Relaxed structures: SnGe3Se2Te2

One point defect at a time was put into SnGe3Se2Te2: Ge vacancy (site 1 of 3); Te-on-Se antisite (3-fold site); Sn-on-Te antisite (6-fold site). The perfect cell has 32 atoms. Its lattice was held, and the atoms relaxed.

SnGe3Se2Te2 (Pm), relaxed in PBE:
{"group": "Pm", "cell": {"a": 6.08, "b": 4.177, "c": 8.607, "beta": 93.73}, "sites": [["Ge", "1a", 0.9716, 0, 0.0167], ["Ge", "1a", 0.9988, 0, 0.5042], ["Ge", "1b", 0.5116, 0.5, 0.7579], ["Se", "1a", 0.5451, 0, 0.9647], ["Se", "1b", 0.0062, 0.5, 0.2186], ["Sn", "1b", 0.4826, 0.5, 0.2339], ["Te", "1a", 0.5284, 0, 0.4906], ["Te", "1b", 0.0397, 0.5, 0.7294]]}

A neutral Ge vacancy (site 1 of 3) in SnGe3Se2Te2 (Pm), 32-atom cell, relaxed in PBE:
31
Lattice="5.4974 0 8.6034 -6.0801 8.3532 -0.0161 -6.0801 -8.3532 -0.0161" pbc="T T T"
Ge -0.034 0 0.045
Ge -6.244 -4.196 0.161
Ge -6.244 4.196 0.161
Se -6.11 -6.307 1.833
Se -6.11 6.307 1.833
Se -6.162 -2.309 1.941
Se -6.162 2.309 1.941
Sn -9.324 -2.073 1.966
Sn -3.376 -2.118 1.998
Sn -9.324 2.073 1.966
Sn -3.376 2.118 1.998
Ge -6.277 -4.159 4.183
Te -3.111 -4.194 4.17
Te -9.225 0 4.17
Te -3.132 0 4.211
Ge -6.277 4.159 4.183
Te -3.111 4.194 4.17
Ge -6.357 0 4.267
Ge -0.25 0 4.417
Te -6.282 -2.082 6.159
Te -6.282 2.082 6.159
Te -0.189 -2.1 6.279
Te -0.189 2.1 6.279
Ge 2.593 -2.072 6.573
Ge -3.481 -1.966 6.583
Ge -3.481 1.966 6.583
Ge 2.593 2.072 6.573
Se -3.369 -4.183 8.326
Se -3.553 0 8.308
Se 2.787 0 8.305
Se -3.369 4.183 8.326

A neutral Te-on-Se antisite (3-fold site) in SnGe3Se2Te2 (Pm), 32-atom cell, relaxed in PBE:
32
Lattice="5.4974 0 8.6034 -6.0801 8.3532 -0.0161 -6.0801 -8.3532 -0.0161" pbc="T T T"
Ge -6.257 -4.169 0.116
Ge -6.243 0 0.124
Ge -6.257 4.169 0.116
Ge -0.064 0 0.196
Se -6.152 -2.076 1.843
Se -6.152 2.076 1.843
Se -6.144 -6.25 1.878
Se -6.144 6.25 1.878
Sn -3.276 -6.272 2.014
Sn -3.289 -2.11 2.014
Sn -3.289 2.11 2.014
Sn -3.276 6.272 2.014
Te -3.155 -4.178 4.215
Te -9.237 0 4.209
Te -3.154 0 4.193
Te -3.155 4.178 4.215
Ge -0.306 -4.189 4.329
Ge -6.39 0 4.33
Ge -0.305 0 4.316
Ge -0.306 4.189 4.329
Te -0.196 -2.103 6.245
Te -0.196 2.103 6.245
Te -6.275 -2.082 6.26
Te -6.275 2.082 6.26
Ge -3.434 -6.156 6.434
Ge -3.434 6.156 6.434
Ge -3.425 -2.074 6.505
Ge -3.425 2.074 6.505
Se -3.327 -4.154 8.28
Se -3.341 0 8.279
Te 2.678 0 8.314
Se -3.327 4.154 8.28

A neutral Sn-on-Te antisite (6-fold site) in SnGe3Se2Te2 (Pm), 32-atom cell, relaxed in PBE:
32
Lattice="5.4974 0 8.6034 -6.0801 8.3532 -0.0161 -6.0801 -8.3532 -0.0161" pbc="T T T"
Ge -6.294 -4.101 0.13
Ge -6.233 0 0.092
Ge -0.193 0 0.101
Ge -6.294 4.101 0.13
Se -6.159 -6.215 1.828
Se -6.138 -2.065 1.841
Se -6.138 2.065 1.841
Se -6.159 6.215 1.828
Sn -3.264 -2.081 1.967
Sn -3.264 2.081 1.967
Sn -3.334 -6.317 2.071
Sn -3.334 6.317 2.071
Te -3.118 0 4.15
Te -3.148 -4.178 4.179
Te -3.148 4.178 4.179
Ge -0.294 -4.196 4.31
Ge -6.363 0 4.321
Ge -0.203 0 4.315
Ge -0.294 4.196 4.31
Sn -9.213 0 4.378
Te -6.245 -2.066 6.242
Te -0.187 -2.1 6.229
Te -6.245 2.066 6.242
Te -0.187 2.1 6.229
Ge -3.451 -6.258 6.437
Ge -3.451 6.258 6.437
Ge -3.419 -2.054 6.525
Ge -3.419 2.054 6.525
Se -3.309 0 8.269
Se 2.757 0 8.263
Se -3.392 -3.996 8.412
Se -3.392 3.996 8.412
